Relaxed structures: NaOH

Biaxial strain was applied to NaOH in the (001) plane. Positive strain is tensile. The atoms and the rest of the lattice relaxed, so that the only stress is the imposed one.

NaOH (P21/m), relaxed in PBE (SIESTA):
{"group": "P2_1/m", "cell": {"a": 3.444, "b": 3.421, "c": 5.912, "beta": 106.62}, "sites": [["H", "2e", 0.4554, 0.25, 0.4076], ["Na", "2e", 0.1634, 0.25, 0.8216], ["O", "2e", 0.3626, 0.25, 0.2345]]}

NaOH (P21/m), -2% biaxial strain in the (001) plane, relaxed in PBEsol (VASP):
{"group": "P2_1/m", "cell": {"a": 3.339, "b": 3.303, "c": 5.705, "beta": 106.62}, "sites": [["H", "2e", 0.0343, 0.75, 0.578], ["Na", "2e", 0.3372, 0.75, 0.1809], ["O", "2e", 0.1343, 0.75, 0.7567]]}

NaOH (P21/m), -2% biaxial strain in the (001) plane, relaxed in r2SCAN (our DFT code):
{"group": "P2_1/m", "cell": {"a": 3.312, "b": 3.306, "c": 5.793, "beta": 105.78}, "sites": [["H", "2e", 0.0366, 0.75, 0.5921], ["Na", "2e", 0.3322, 0.75, 0.1771], ["O", "2e", 0.1433, 0.75, 0.7639]]}

NaOH (P21/m), -1% biaxial strain in the (001) plane, relaxed in PBEsol (VASP):
{"group": "P2_1/m", "cell": {"a": 3.373, "b": 3.336, "c": 5.684, "beta": 106.89}, "sites": [["H", "2e", 0.0344, 0.75, 0.5771], ["Na", "2e", 0.3377, 0.75, 0.1813], ["O", "2e", 0.1339, 0.75, 0.7567]]}

NaOH (P21/m), -1% biaxial strain in the (001) plane, relaxed in r2SCAN (our DFT code):
{"group": "P2_1/m", "cell": {"a": 3.346, "b": 3.34, "c": 5.737, "beta": 105.6}, "sites": [["H", "2e", 0.0348, 0.75, 0.5902], ["Na", "2e", 0.3296, 0.75, 0.1784], ["O", "2e", 0.1489, 0.75, 0.763]]}

NaOH (P21/m), -1% biaxial strain in the (001) plane, relaxed in PBE (SIESTA):
{"group": "P2_1/m", "cell": {"a": 3.41, "b": 3.387, "c": 5.951, "beta": 106.53}, "sites": [["H", "2e", 0.0467, 0.75, 0.5939], ["Na", "2e", 0.3372, 0.75, 0.1779], ["O", "2e", 0.1351, 0.75, 0.7658]]}

NaOH (P21/m), +1% biaxial strain in the (001) plane, relaxed in PBEsol (VASP):
{"group": "P2_1/m", "cell": {"a": 3.441, "b": 3.404, "c": 5.64, "beta": 107.43}, "sites": [["H", "2e", 0.0345, 0.75, 0.5748], ["Na", "2e", 0.3389, 0.75, 0.1823], ["O", "2e", 0.1331, 0.75, 0.7563]]}

NaOH (P21/m), +1% biaxial strain in the (001) plane, relaxed in r2SCAN (our DFT code):
{"group": "P2_1/m", "cell": {"a": 3.414, "b": 3.407, "c": 5.728, "beta": 106.84}, "sites": [["H", "2e", 0.0401, 0.75, 0.588], ["Na", "2e", 0.3361, 0.75, 0.179], ["O", "2e", 0.1385, 0.75, 0.7633]]}

NaOH (P21/m), +1% biaxial strain in the (001) plane, relaxed in PBE (SIESTA):
{"group": "P2_1/m", "cell": {"a": 3.479, "b": 3.456, "c": 5.889, "beta": 107.05}, "sites": [["H", "2e", 0.4556, 0.25, 0.4094], ["Na", "2e", 0.1606, 0.25, 0.8212], ["O", "2e", 0.3659, 0.25, 0.2351]]}

NaOH (P21/m), +2% biaxial strain in the (001) plane, relaxed in PBEsol (VASP):
{"group": "P2_1/m", "cell": {"a": 3.475, "b": 3.438, "c": 5.618, "beta": 107.61}, "sites": [["H", "2e", 0.0335, 0.75, 0.5738], ["Na", "2e", 0.3388, 0.75, 0.1827], ["O", "2e", 0.1342, 0.75, 0.7562]]}

NaOH (P21/m), +2% biaxial strain in the (001) plane, relaxed in r2SCAN (our DFT code):
{"group": "P2_1/m", "cell": {"a": 3.448, "b": 3.441, "c": 5.675, "beta": 106.48}, "sites": [["H", "2e", 0.0356, 0.75, 0.5866], ["Na", "2e", 0.3324, 0.75, 0.18], ["O", "2e", 0.1476, 0.75, 0.7623]]}

NaOH (P21/m), +2% biaxial strain in the (001) plane, relaxed in PBE (SIESTA):
{"group": "P2_1/m", "cell": {"a": 3.513, "b": 3.49, "c": 5.866, "beta": 107.08}, "sites": [["H", "2e", 0.0442, 0.75, 0.59], ["Na", "2e", 0.3358, 0.75, 0.1789], ["O", "2e", 0.1382, 0.75, 0.7649]]}

NaOH (P21/m), +2% biaxial strain in the (001) plane, other dimensions held, relaxed in PBEsol (VASP):
{"group": "P2_1/m", "cell": {"a": 3.475, "b": 3.438, "c": 5.675, "beta": 107.52}, "sites": [["H", "2e", 0.0354, 0.75, 0.5773], ["Na", "2e", 0.3379, 0.75, 0.1814], ["O", "2e", 0.1353, 0.75, 0.7578]]}

NaOH (P21/m), +2% biaxial strain in the (001) plane, other dimensions held, relaxed in r2SCAN (our DFT code):
{"group": "P2_1/m", "cell": {"a": 3.448, "b": 3.441, "c": 5.724, "beta": 106.2}, "sites": [["H", "2e", 0.0381, 0.75, 0.5902], ["Na", "2e", 0.331, 0.75, 0.1786], ["O", "2e", 0.1497, 0.75, 0.7641]]}

NaOH (P21/m), +2% biaxial strain in the (001) plane, other dimensions held, relaxed in PBE (SIESTA):
{"group": "P2_1/m", "cell": {"a": 3.513, "b": 3.49, "c": 5.923, "beta": 106.98}, "sites": [["H", "2e", 0.0472, 0.75, 0.5936], ["Na", "2e", 0.3359, 0.75, 0.1776], ["O", "2e", 0.137, 0.75, 0.7668]]}
